Relaxed structures: Bi2InSbS2Te4

In a sheet of Bi2InSbS2Te4, one Bi atom in 4 (site 2 of 2) was replaced by Mg, Zr or Pb. All runs used one cell of 20 atoms, in which the atoms and the in-plane lattice relaxed.

Mg substituting for Bi (site 2 of 2) in a sheet of Bi2InSbS2Te4, 1 in 4, spin-polarized, relaxed in r2SCAN:
20
Lattice="-7.2129 4.2639 0 0 -8.5279 0 0 0 19.8606" pbc="T T F"
Te -4.756 -4.075 6.448
Te -4.756 -0.189 6.448
Te -1.276 -6.396 6.527
Te -1.091 -2.132 6.717
In -5.652 2.132 7.759
Sb -2.428 -4.299 8.209
Sb -2.428 0.035 8.209
In -6.068 -2.132 8.307
S -3.99 2.132 9.671
S -3.812 -2.132 9.828
S -0.034 -8.179 9.862
S -0.034 -4.613 9.862
Mg -0.925 -6.396 11.456
Bi -4.88 -4.206 11.601
Bi -1.237 -2.132 11.627
Bi -4.88 -0.058 11.601
Te -2.311 -4.399 13.145
Te -2.311 0.135 13.145
Te -6.001 -2.132 13.43
Te -6.046 2.132 13.369

Mg substituting for Bi (site 2 of 2) in a sheet of Bi2InSbS2Te4, 1 in 4, spin-polarized, relaxed in PBEsol:
20
Lattice="-7.0828 4.1836 0 0 -8.3673 0 0 0 19.8606" pbc="T T F"
Te -1.256 -6.275 6.512
Te -4.687 -3.996 6.452
Te -4.687 -0.188 6.452
Te -1.078 -2.092 6.684
In -5.572 2.092 7.828
Sb -2.389 -4.202 8.224
Sb -2.389 0.018 8.224
In -5.972 -2.092 8.277
S -3.876 2.092 9.726
S -3.687 -2.092 9.819
S -0.033 -8.075 9.854
S -0.033 -4.476 9.854
Mg -0.951 -6.275 11.4
Bi -4.787 -4.139 11.581
Bi -1.215 -2.092 11.576
Bi -4.787 -0.045 11.581
Te -2.249 -4.328 13.181
Te -2.249 0.144 13.181
Te -5.921 -2.092 13.431
Te -5.927 2.092 13.383

Zr substituting for Bi (site 2 of 2) in a sheet of Bi2InSbS2Te4, 1 in 4, spin-polarized, relaxed in r2SCAN:
20
Lattice="-7.3089 4.259 0 0 -8.5181 0 0 0 19.8606" pbc="T T F"
Te -1.332 -2.13 6.383
Te -1.231 -6.389 6.48
Te -4.915 -4.204 6.513
Te -4.915 -0.055 6.513
Sb -2.503 -4.266 8.044
Sb -2.503 0.007 8.044
In -6.156 2.13 7.971
In -6.077 -2.13 8.253
S -3.908 -2.13 9.811
S -0.019 -8.181 9.928
S -0.019 -4.596 9.928
S -3.305 -6.389 10.004
Zr -1.152 -6.389 11.26
Bi -4.838 -4.2 11.628
Bi -4.838 -0.059 11.628
Bi -1.176 -2.13 11.667
Te -2.311 -4.35 13.238
Te -2.311 0.091 13.238
Te -6.175 -2.13 13.298
Te -6.096 2.13 13.392

Zr substituting for Bi (site 2 of 2) in a sheet of Bi2InSbS2Te4, 1 in 4, spin-polarized, relaxed in PBEsol:
20
Lattice="-7.2012 4.1822 0 0 -8.3645 0 0 0 19.8606" pbc="T T F"
Te -1.32 -2.091 6.442
Te -1.227 -6.273 6.496
Te -4.807 -4.134 6.529
Te -4.807 -0.049 6.529
In -6.051 2.091 8.007
Sb -2.445 -4.188 8.131
Sb -2.445 0.006 8.131
In -5.992 -2.091 8.209
S -3.768 -2.091 9.813
S -0.033 -8.07 9.91
S -0.033 -4.477 9.91
S -3.295 -6.273 9.99
Zr -1.144 -6.273 11.273
Bi -4.775 -4.142 11.596
Bi -1.201 -2.091 11.597
Bi -4.775 -0.041 11.596
Te -2.279 -4.304 13.217
Te -2.279 0.122 13.217
Te -6.122 -2.091 13.269
Te -6.015 2.091 13.358

Pb substituting for Bi (site 2 of 2) in a sheet of Bi2InSbS2Te4, 1 in 4, spin-polarized, relaxed in r2SCAN:
20
Lattice="-7.3924 4.1678 0 0 -8.3356 0 0 0 19.8606" pbc="T T F"
Te -1.197 -6.252 6.503
Te -4.896 -4.159 6.483
Te -1.198 -2.084 6.502
Te -4.896 -0.009 6.483
Sb -2.537 -4.179 8.065
Sb -2.537 0.011 8.065
In -6.12 -2.084 8.225
In -6.132 2.084 8.203
S -7.141 -4.163 9.69
S -7.141 -0.005 9.69
S -3.912 2.084 9.713
S -3.916 -2.084 9.782
Pb -1.221 -6.252 11.547
Bi -4.952 -4.146 11.558
Bi -4.952 -0.022 11.558
Bi -1.241 -2.084 11.685
Te -2.467 -4.152 13.361
Te -6.18 -2.084 13.361
Te -2.467 -0.016 13.361
Te -6.215 2.084 13.383

Pb substituting for Bi (site 2 of 2) in a sheet of Bi2InSbS2Te4, 1 in 4, spin-polarized, relaxed in PBEsol:
20
Lattice="-7.2747 4.101 0 0 -8.202 0 0 0 19.8606" pbc="T T F"
Te -1.178 -6.152 6.505
Te -4.813 -4.088 6.506
Te -1.181 -2.051 6.503
Te -4.813 -0.013 6.506
Sb -2.474 -4.108 8.132
Sb -2.474 0.007 8.132
In -6.05 -2.051 8.222
In -6.048 2.051 8.203
S -7.078 -4.106 9.7
S -7.078 0.005 9.7
S -3.811 2.051 9.73
S -3.798 -2.051 9.784
Pb -1.205 -6.152 11.497
Bi -4.864 -4.085 11.557
Bi -1.226 -2.051 11.59
Bi -4.864 -0.016 11.557
Te -2.424 -4.085 13.336
Te -2.424 -0.016 13.336
Te -6.093 -2.051 13.358
Te -6.124 2.051 13.366
